Relaxed structures: MoSSe

Superlattices of MoSSe and MoSTe were built with (0001) interfaces. Each has n planes of Se and then n of Te, and n was varied. Each stands free: its atoms and lattice relaxed, so the two kinds of layer share one in-plane lattice. The two pure crystals are given unstrained, in the same structure.

Mo2S2TeSe (P3m1), 1 + 1 superlattice, relaxed in PBE+D3(BJ) (VASP):
{"group": "P3m1", "cell": {"a": 3.264, "c": 12.575}, "sites": [["Mo", "1a", 0, 0, 0.2509], ["Mo", "1c", "2/3", "1/3", 0.766], ["S", "1a", 0, 0, 0.8846], ["S", "1c", "2/3", "1/3", 0.3711], ["Se", "1c", "2/3", "1/3", 0.1159], ["Te", "1a", 0, 0, 0.6115]]}

Mo2S2TeSe (P3m1), 2 + 2 superlattice, relaxed in PBE+D3(BJ) (VASP):
{"group": "P3m1", "cell": {"a": 3.264, "c": 25.146}, "sites": [["Mo", "1a", 0, 0, 0.1222], ["Mo", "1a", 0, 0, 0.6362], ["Mo", "1c", "2/3", "1/3", 0.3797], ["Mo", "1c", "2/3", "1/3", 0.8787], ["S", "1a", 0, 0, 0.4391], ["S", "1a", 0, 0, 0.9388], ["S", "1c", "2/3", "1/3", 0.1823], ["S", "1c", "2/3", "1/3", 0.6955], ["Se", "1a", 0, 0, 0.8112], ["Se", "1c", "2/3", "1/3", 0.0547], ["Te", "1a", 0, 0, 0.3025], ["Te", "1c", "2/3", "1/3", 0.5589]]}
